Relaxed structures: GaAl2B3N6

Shear strain was applied to GaAl2B3N6 between [11-20] and [1-100]. The strain is the decrease of the right angle between them, in hundredths of a radian. Indices refer to the conventional cell of the ordered crystal (P3m1). Only the atoms relaxed in the strained cells.

GaAl2B3N6 (P3m1), relaxed in r2SCAN (our DFT code):
{"group": "P3m1", "cell": {"a": 2.861, "c": 14.104}, "sites": [["Al", "1c", "2/3", "1/3", 0.1602], ["Al", "1c", "2/3", "1/3", 0.4896], ["B", "1b", "1/3", "2/3", 0.002], ["B", "1b", "1/3", "2/3", 0.3318], ["B", "1c", "2/3", "1/3", 0.8541], ["Ga", "1b", "1/3", "2/3", 0.6798], ["N", "1b", "1/3", "2/3", 0.1092], ["N", "1b", "1/3", "2/3", 0.4389], ["N", "1b", "1/3", "2/3", 0.8172], ["N", "1c", "2/3", "1/3", 0.2934], ["N", "1c", "2/3", "1/3", 0.6203], ["N", "1c", "2/3", "1/3", 0.9635]]}

GaAl2B3N6 (P3m1), relaxed in PBEsol (our DFT code):
{"group": "P3m1", "cell": {"a": 2.854, "c": 14.14}, "sites": [["Al", "1c", "2/3", "1/3", 0.1603], ["Al", "1c", "2/3", "1/3", 0.49], ["B", "1b", "1/3", "2/3", 0.0013], ["B", "1b", "1/3", "2/3", 0.3313], ["B", "1c", "2/3", "1/3", 0.8541], ["Ga", "1b", "1/3", "2/3", 0.6807], ["N", "1b", "1/3", "2/3", 0.1083], ["N", "1b", "1/3", "2/3", 0.4383], ["N", "1b", "1/3", "2/3", 0.8179], ["N", "1c", "2/3", "1/3", 0.2938], ["N", "1c", "2/3", "1/3", 0.6206], ["N", "1c", "2/3", "1/3", 0.9633]]}

GaAl2B3N6 (P3m1), relaxed in WC (SIESTA):
{"group": "P3m1", "cell": {"a": 2.862, "c": 14.196}, "sites": [["Al", "1c", "2/3", "1/3", 0.1605], ["Al", "1c", "2/3", "1/3", 0.4898], ["B", "1b", "1/3", "2/3", 0.0013], ["B", "1b", "1/3", "2/3", 0.3311], ["B", "1c", "2/3", "1/3", 0.8539], ["Ga", "1b", "1/3", "2/3", 0.6806], ["N", "1b", "1/3", "2/3", 0.1088], ["N", "1b", "1/3", "2/3", 0.4385], ["N", "1b", "1/3", "2/3", 0.8179], ["N", "1c", "2/3", "1/3", 0.2937], ["N", "1c", "2/3", "1/3", 0.6203], ["N", "1c", "2/3", "1/3", 0.9636]]}

GaAl2B3N6 (P3m1), +1.5% shear strain between [11-20] and [1-100], relaxed in r2SCAN (our DFT code):
12
Lattice="1.4488 2.488 0 1.4117 -2.4666 0 0 0 -14.1043" pbc="T T T"
N 1.42 0.835 -13.589
B 1.414 0.834 -12.046
N 1.422 -0.814 -11.525
Ga 1.427 -0.815 -9.588
N 1.452 0.837 -8.748
Al 1.45 0.837 -6.905
N 1.427 -0.814 -6.191
B 1.44 -0.814 -4.68
N 1.432 0.835 -4.138
Al 1.438 0.836 -2.26
N 1.415 -0.815 -1.541
B 1.426 -0.814 -0.029

GaAl2B3N6 (P3m1), +1.5% shear strain between [11-20] and [1-100], relaxed in PBEsol (our DFT code):
12
Lattice="1.4453 2.482 0 1.4083 -2.4606 0 0 0 -14.1403" pbc="T T T"
N 1.42 0.833 -13.622
B 1.415 0.833 -12.077
N 1.418 -0.813 -11.564
Ga 1.423 -0.813 -9.626
N 1.448 0.835 -8.776
Al 1.445 0.835 -6.929
N 1.421 -0.812 -6.198
B 1.433 -0.812 -4.685
N 1.43 0.834 -4.154
Al 1.436 0.834 -2.267
N 1.412 -0.813 -1.532
B 1.422 -0.813 -0.019

GaAl2B3N6 (P3m1), +3% shear strain between [11-20] and [1-100], relaxed in r2SCAN (our DFT code):
12
Lattice="1.4674 2.4987 0 1.3931 -2.4558 0 0 0 -14.1043" pbc="T T T"
N 1.407 0.839 -13.588
B 1.395 0.838 -12.047
N 1.414 -0.802 -11.524
Ga 1.425 -0.803 -9.588
N 1.475 0.849 -8.748
Al 1.47 0.85 -6.906
N 1.423 -0.801 -6.191
B 1.451 -0.798 -4.68
N 1.433 0.843 -4.138
Al 1.446 0.847 -2.26
N 1.4 -0.804 -1.541
B 1.422 -0.801 -0.03

GaAl2B3N6 (P3m1), +3% shear strain between [11-20] and [1-100], relaxed in PBEsol (our DFT code):
12
Lattice="1.4639 2.4927 0 1.3897 -2.4499 0 0 0 -14.1403" pbc="T T T"
N 1.412 0.84 -13.621
B 1.402 0.839 -12.077
N 1.409 -0.8 -11.564
Ga 1.419 -0.801 -9.625
N 1.469 0.846 -8.776
Al 1.463 0.847 -6.929
N 1.415 -0.8 -6.198
B 1.44 -0.798 -4.686
N 1.433 0.842 -4.153
Al 1.445 0.845 -2.267
N 1.397 -0.802 -1.532
B 1.417 -0.8 -0.02

GaAl2B3N6 (P3m1), +4.5% shear strain between [11-20] and [1-100], relaxed in r2SCAN (our DFT code):
12
Lattice="1.486 2.5095 0 1.3745 -2.4451 0 0 0 -14.1043" pbc="T T T"
N 1.39 0.837 -13.588
B 1.373 0.836 -12.048
N 1.407 -0.787 -11.522
Ga 1.424 -0.789 -9.588
N 1.499 0.862 -8.748
Al 1.492 0.865 -6.906
N 1.422 -0.785 -6.191
B 1.465 -0.777 -4.682
N 1.432 0.847 -4.137
Al 1.454 0.857 -2.26
N 1.385 -0.793 -1.541
B 1.421 -0.786 -0.031

GaAl2B3N6 (P3m1), +4.5% shear strain between [11-20] and [1-100], relaxed in PBEsol (our DFT code):
12
Lattice="1.4824 2.5034 0 1.3712 -2.4392 0 0 0 -14.1403" pbc="T T T"
N 1.403 0.842 -13.621
B 1.387 0.842 -12.078
N 1.401 -0.787 -11.563
Ga 1.415 -0.789 -9.625
N 1.491 0.857 -8.776
Al 1.482 0.86 -6.929
N 1.41 -0.786 -6.198
B 1.448 -0.781 -4.687
N 1.435 0.848 -4.153
Al 1.453 0.856 -2.267
N 1.383 -0.791 -1.532
B 1.413 -0.786 -0.021

GaAl2B3N6 (P3m1), +4.5% shear strain between [11-20] and [1-100], relaxed in WC (SIESTA):
12
Lattice="1.4867 2.5106 0 1.3751 -2.4462 0 0 0 -14.1958" pbc="T T T"
N 1.414 0.847 -13.679
B 1.399 0.847 -12.123
N 1.403 -0.79 -11.609
Ga 1.418 -0.792 -9.661
N 1.493 0.859 -8.805
Al 1.482 0.862 -6.953
N 1.411 -0.789 -6.225
B 1.446 -0.785 -4.701
N 1.443 0.852 -4.168
Al 1.458 0.858 -2.279
N 1.387 -0.793 -1.544
B 1.417 -0.789 -0.02
